Relaxed structures: Mo3Co3Pt2

In Mo3Co3Pt2, every Pt atom was replaced by Ni, Ru or Ag. Each began in the structure of Mo3Co3Pt2, and the atoms and the lattice relaxed within its symmetry.

Mo3Co3Pt2 (Pmm2), spin-polarized, relaxed in r2SCAN:
{"group": "Pmm2", "cell": {"a": 4.768, "b": 4.865, "c": 4.839}, "sites": [["Co", "1b", 0, 0.5, 0.7507], ["Co", "2e", 0.2481, 0, 0.5078], ["Mo", "1b", 0, 0.5, 0.2527], ["Mo", "2h", 0.5, 0.2513, 0.9868], ["Pt", "1a", 0, 0, 0.0035], ["Pt", "1d", 0.5, 0.5, 0.5038]]}

Mo3Co3Pt2 (Pmm2), spin-polarized, relaxed in HSE06 (doubtful):
{"group": "Pmm2", "cell": {"a": 4.821, "b": 4.868, "c": 4.914}, "sites": [["Co", "1b", 0, 0.5, 0.7457], ["Co", "2e", 0.2497, 0, 0.5161], ["Mo", "1b", 0, 0.5, 0.2444], ["Mo", "2h", 0.5, 0.2515, 0.9821], ["Pt", "1a", 0, 0, 0.0172], ["Pt", "1d", 0.5, 0.5, 0.4963]]}

Mo3Co3Ni2 (Pmm2), spin-polarized, relaxed in r2SCAN (doubtful):
{"group": "Pmm2", "cell": {"a": 4.597, "b": 4.725, "c": 4.653}, "sites": [["Co", "1b", 0, 0.5, 0.7554], ["Co", "2e", 0.2487, 0, 0.4991], ["Mo", "1b", 0, 0.5, 0.2632], ["Mo", "2h", 0.5, 0.2507, 0.9909], ["Ni", "1a", 0, 0, 0.9933], ["Ni", "1d", 0.5, 0.5, 0.508]]}

Mo3Co3Ru2 (Pmm2), spin-polarized, unstable to distortion according to a learned potential, relaxed in r2SCAN (doubtful):
{"group": "Pmm2", "cell": {"a": 4.699, "b": 4.837, "c": 4.807}, "sites": [["Co", "1b", 0, 0.5, 0.7611], ["Co", "2e", 0.2491, 0, 0.4997], ["Mo", "1b", 0, 0.5, 0.2649], ["Mo", "2h", 0.5, 0.2501, 0.9886], ["Ru", "1a", 0, 0, 0.9962], ["Ru", "1d", 0.5, 0.5, 0.5014]]}

Mo3Co3Ru2 (Pmm2), spin-polarized, unstable to distortion according to a learned potential, relaxed in HSE06 (doubtful):
{"group": "Pmm2", "cell": {"a": 4.702, "b": 4.862, "c": 4.852}, "sites": [["Co", "1b", 0, 0.5, 0.767], ["Co", "2e", 0.248, 0, 0.4985], ["Mo", "1b", 0, 0.5, 0.2637], ["Mo", "2h", 0.5, 0.2502, 0.9876], ["Ru", "1a", 0, 0, 0.9979], ["Ru", "1d", 0.5, 0.5, 0.499]]}

Mo3Co3Ag2 (Pmm2), spin-polarized, unstable to distortion according to a learned potential, relaxed in r2SCAN (doubtful):
{"group": "Pmm2", "cell": {"a": 4.825, "b": 4.836, "c": 4.947}, "sites": [["Ag", "1a", 0, 0, 0.9616], ["Ag", "1d", 0.5, 0.5, 0.5318], ["Co", "1b", 0, 0.5, 0.7549], ["Co", "2e", 0.2462, 0, 0.473], ["Mo", "1b", 0, 0.5, 0.2543], ["Mo", "2h", 0.5, 0.2563, 0.0257]]}

Mo3Co3Ag2 (Pmm2), spin-polarized, unstable to distortion according to a learned potential, relaxed in HSE06 (doubtful):
{"group": "Pmm2", "cell": {"a": 4.84, "b": 4.857, "c": 5.12}, "sites": [["Ag", "1a", 0, 0, 0.0434], ["Ag", "1d", 0.5, 0.5, 0.4631], ["Co", "1c", 0.5, 0, 0.2488], ["Co", "2g", 0, 0.2431, 0.5341], ["Mo", "1c", 0.5, 0, 0.7504], ["Mo", "2f", 0.2674, 0.5, 0.9631]]}

Mo3Co3Ni2 (Pmm2), held on the lattice of Mo3Co3Pt2, spin-polarized, relaxed in PBEsol:
{"group": "Pmm2", "cell": {"a": 4.736, "b": 4.831, "c": 4.774}, "sites": [["Co", "1b", 0, 0.5, 0.7559], ["Co", "2e", 0.2491, 0, 0.4965], ["Mo", "1b", 0, 0.5, 0.2649], ["Mo", "2h", 0.5, 0.2516, 0.9909], ["Ni", "1a", 0, 0, 0.9964], ["Ni", "1d", 0.5, 0.5, 0.5081]]}

Mo3Co3Ni2 (Pmm2), held on the lattice of Mo3Co3Pt2, spin-polarized, relaxed in r2SCAN (doubtful):
{"group": "Pmm2", "cell": {"a": 4.768, "b": 4.866, "c": 4.839}, "sites": [["Co", "1b", 0, 0.5, 0.7534], ["Co", "2e", 0.2494, 0, 0.5003], ["Mo", "1b", 0, 0.5, 0.258], ["Mo", "2h", 0.5, 0.2522, 0.9901], ["Ni", "1a", 0, 0, 0.9993], ["Ni", "1d", 0.5, 0.5, 0.5084]]}

Mo3Co3Ni2 (Pmm2), held on the lattice of Mo3Co3Pt2, spin-polarized, relaxed in HSE06 (doubtful):
{"group": "Pmm2", "cell": {"a": 4.821, "b": 4.868, "c": 4.915}, "sites": [["Co", "1b", 0, 0.5, 0.7437], ["Co", "2e", 0.2519, 0, 0.5114], ["Mo", "1b", 0, 0.5, 0.2391], ["Mo", "2h", 0.5, 0.2516, 0.9884], ["Ni", "1a", 0, 0, 0.0187], ["Ni", "1d", 0.5, 0.5, 0.4989]]}
